Ag2InF5 (Cmcm)

The starting structure is a calculated one from the Alexandria database (agm003473031).

How was it computed?
VASP relaxed the cell in r2SCAN, with PBE PAW potentials (F, Ag, In_d), a 520 eV cutoff, Gaussian smearing of 0.02 eV. That geometry also served for G0W0@HSE06 (VASP). A copy was also relaxed with PBEsol (Quantum ESPRESSO).

Computing times, on virtual CPUs of a shared Intel Xeon server
Method | k-points | One run
r2SCAN (VASP) | 6×6×3 | not given
PBEsol (Quantum ESPRESSO) | 6×6×3 | 4.3 min on 16 CPUs
r2SCAN+D4 (VASP) | 6×6×3 | not given
PBE0 (VASP) | 4×4×1 | not given
HSE06 (VASP) | 4×4×1 | not given
G0W0@HSE06 (VASP) | 3×3×1 | not given
evGW0@r2SCAN (VASP) | 3×3×1 | not given
One run is the wall time to compute the 16-atom cell from scratch, at fixed geometry with those k-points, plus any analysis of its bands, orbitals and charges, which differs between methods.

A machine-learned potential finds that this structure, once disturbed, distorts and gains at least 7 meV per atom. The G0W0@HSE06 gap is rough, as its basis and k-mesh aren't fully converged.

Where are the atoms?
data_Ag2InF5
_symmetry_space_group_name_H-M 'Cmcm'
_symmetry_Int_Tables_number 63
_cell_length_a 4.232
_cell_length_b 12.583
_cell_length_c 10.38
_cell_angle_alpha 90
_cell_angle_beta 90
_cell_angle_gamma 90
loop_
_atom_site_label
_atom_site_fract_x
_atom_site_fract_y
_atom_site_fract_z
F1 0 0.6927 0.25
F2 0 0.0583 0.1116
F3 0 0.2909 0.1082
Ag1 0 0.1257 0.6065
In1 0 0.1736 0.25

What does the calculation predict?
Band gap (eV): r2SCAN gives 1.46, G0W0@HSE06 gives 4.53, PBEsol gives 0.84
Formation energy (eV/atom): r2SCAN gives −1.953, PBEsol gives −1.689
Volume per atom (Å³): r2SCAN gives 17.27, PBEsol gives 17.15
Harmonic-mean electron mass (m_e): r2SCAN gives 0.514, PBEsol gives 0.482

In r2SCAN the gap is indirect; the valence edge is mainly Ag d; the conduction edge is mainly Ag s and In s. The self-consistent evGW0@r2SCAN in the program VASP gives a band gap of 4.24 eV.

What is known of its stability?
At 0 K, the machine-learned potential SevenNet-0+D3(BJ) finds a vibration that is very soft or unstable.